Ru3Co2Ni2 (Cm)

The starting structure is that of Ni (Fm-3m), with 3/7 of the Ni replaced by Ru and 2/7 of the Ni replaced by Co in one ordered arrangement.

We optimised the atoms and lattice with plane-wave PBEsol in our DFT code, keeping the symmetry. We then ran the hybrid HSE06 (our DFT code) on the result. For comparison we relaxed it with the machine-learned potential MACE-MPA-0.

Computing times, on virtual CPUs of a shared AMD EPYC server
Method | k-points | One run
PBEsol (our DFT code) | 14×14×7 | 2 min on 4 CPUs
r2SCAN (VASP) | 14×14×7 | not given
HSE06 (our DFT code) | 13×13×7 | 4.7 min on 16 CPUs
HISS (our DFT code) | 13×13×7 | 3.8 min on 16 CPUs
MACE-MPA-0 | n/a | under 1 s on 1 CPU
One run is the wall time to compute the 7-atom cell from scratch, at fixed geometry with those k-points, plus any analysis of its bands, orbitals and charges, which differs between methods.

HSE06 tends to make a metal's bands too wide and its moments too large, so a GGA is often nearer to measurement. The density of states is a broadened average over interpolated bands, and can be 20% or more from the value at the Fermi level itself. The spins were started parallel, and another order may lie lower.

{"space_group": "Cm (No. 8)", "abc_angstrom": [10.965, 2.575, 6.219], "angles": [90, 111.64, 90], "sites": [["Co", "2a", 0.1453, 0, 0.4354], ["Co", "2a", 0.2833, 0, 0.8588], ["Ni", "2a", 0.9972, 0, 0.9912], ["Ni", "2a", 0.5754, 0, 0.7144], ["Ru", "2a", 0.7107, 0, 0.1472], ["Ru", "2a", 0.8571, 0, 0.5735], ["Ru", "2a", 0.431, 0, 0.2795]]}

At 0 K, PBEsol finds no imaginary vibration at the zone centre. In PBEsol it is unstable against its elements.

Property | Method and value
Formation energy (eV/atom) | PBEsol gives 0.141, MACE-MPA-0 gives 0.149
Spin moment per atom (μB) | PBEsol gives 0.15, HSE06 gives 1.30
Volume per atom (Å³) | PBEsol gives 11.66, MACE-MPA-0 gives 12.36
Bulk modulus (GPa) | PBEsol gives 273, MACE-MPA-0 gives 237
Density of states at E_F (states/eV per atom) | PBEsol gives 1.35, HSE06 gives 0.53
Shear modulus (GPa) | PBEsol gives 145, MACE-MPA-0 gives 126

It has no band gap in PBEsol, and the states at the Fermi level are mainly Co d, Ru d and Ni d. It has none in HSE06 or HISS either.